Relaxed structures: CsReF6

Films of CsReF6 with (11-20) faces were cut to different thicknesses. Each has the bulk's composition, and bare surfaces. The in-plane lattice was held at the bulk's, and all atoms relaxed.

The (11-20) surface of CsReF6 (R-3), 4.0 Å film, spin-polarized, relaxed in PBEsol:
8
Lattice="5.3641 0.0002 0 -1.3381 6.9699 0 0 0 15.7231" pbc="T T F"
F 0.233 6.253 6.533
F 3.844 0.693 6.564
F 1.785 1.719 7.834
Re 2.682 0 7.862
Cs -0.669 3.485 7.862
F 2.241 5.251 7.889
F 3.793 0.717 9.19
F 0.182 6.277 9.159

The (11-20) surface of CsReF6 (R-3), 4.0 Å film, spin-polarized, relaxed in r2SCAN:
8
Lattice="5.3526 -0.0076 0 -1.3454 6.9453 0 0 0 15.7231" pbc="T T F"
F 0.193 6.283 6.528
F 3.878 0.628 6.572
F 1.848 1.752 7.828
Re 2.676 -0.004 7.862
Cs -0.673 3.473 7.862
F 2.159 5.186 7.895
F 3.814 0.655 9.195
F 0.129 6.309 9.151

The (11-20) surface of CsReF6 (R-3), 8.0 Å film, spin-polarized, relaxed in PBEsol:
16
Lattice="5.3641 0.0002 0 -1.3381 6.9699 0 0 0 19.7458" pbc="T T F"
F 3.9 0.625 6.494
F 0.158 6.351 6.475
Re 2.685 0.009 7.768
F 1.889 1.765 7.758
F 2.144 5.224 7.787
Cs -0.664 3.492 7.982
F 3.855 0.608 9.129
F 0.149 6.394 9.111
F 0.84 2.877 10.617
F 3.207 4.061 10.635
Cs 4.021 6.963 11.764
F 2.806 1.72 11.987
Re 2.01 3.476 11.978
F 1.213 5.231 11.959
F 0.795 2.86 13.252
F 3.199 4.104 13.27

The (11-20) surface of CsReF6 (R-3), 8.0 Å film, spin-polarized, relaxed in r2SCAN:
16
Lattice="5.3526 -0.0076 0 -1.3454 6.9453 0 0 0 19.7458" pbc="T T F"
F 3.909 0.588 6.538
F 0.136 6.348 6.514
Re 2.678 0.004 7.809
F 1.918 1.784 7.788
F 2.093 5.17 7.83
Cs -0.669 3.479 7.93
F 0.122 6.39 9.143
F 3.853 0.582 9.166
F 0.826 2.883 10.58
F 3.212 4.02 10.603
Cs 4.004 6.931 11.816
Re 2.002 3.461 11.937
F 1.241 5.24 11.916
F 2.762 1.681 11.958
F 0.771 2.877 13.208
F 3.198 4.062 13.232

The (11-20) surface of CsReF6 (R-3), 12.1 Å film, spin-polarized, relaxed in PBEsol:
24
Lattice="5.3641 0.0002 0 -1.3381 6.9699 0 0 0 23.7686" pbc="T T F"
F 3.906 0.612 6.497
F 0.151 6.378 6.479
Re 2.687 0.011 7.775
F 1.913 1.773 7.765
F 2.122 5.22 7.782
Cs -0.663 3.494 7.977
F 3.865 0.584 9.133
F 0.149 6.411 9.116
F 0.802 2.866 10.555
F 3.236 4.094 10.562
Cs 0 0 11.884
F 2.853 1.787 11.895
Re 2.013 3.485 11.884
F 1.173 5.183 11.874
F 0.79 2.876 13.207
F 3.224 4.104 13.213
F 0.161 6.386 14.635
F 3.877 0.559 14.652
Cs 4.689 3.476 15.792
F 1.904 1.751 15.987
F 2.113 5.197 16.003
Re 1.339 6.959 15.993
F 3.875 0.592 17.29
F 0.12 6.359 17.271

The (11-20) surface of CsReF6 (R-3), 12.1 Å film, spin-polarized, relaxed in r2SCAN:
24
Lattice="5.3526 -0.0076 0 -1.3454 6.9453 0 0 0 23.7686" pbc="T T F"
F 0.15 6.343 6.544
F 3.928 0.576 6.596
F 1.922 1.788 7.805
Re 2.674 0.006 7.851
Cs -0.671 3.48 7.941
F 2.083 5.17 7.894
F 3.827 0.59 9.225
F 0.1 6.406 9.174
F 0.782 2.846 10.571
F 3.297 4.041 10.617
F 1.207 5.174 11.828
Cs 0 0 11.884
F 2.8 1.764 11.941
Re 2.004 3.469 11.884
F 0.71 2.897 13.151
F 3.225 4.091 13.198
F 0.181 6.348 14.544
F 3.907 0.532 14.595
Cs 4.678 3.458 15.827
F 1.924 1.768 15.874
Re 1.333 6.932 15.917
F 2.085 5.15 15.964
F 3.857 0.595 17.225
F 0.079 6.362 17.172
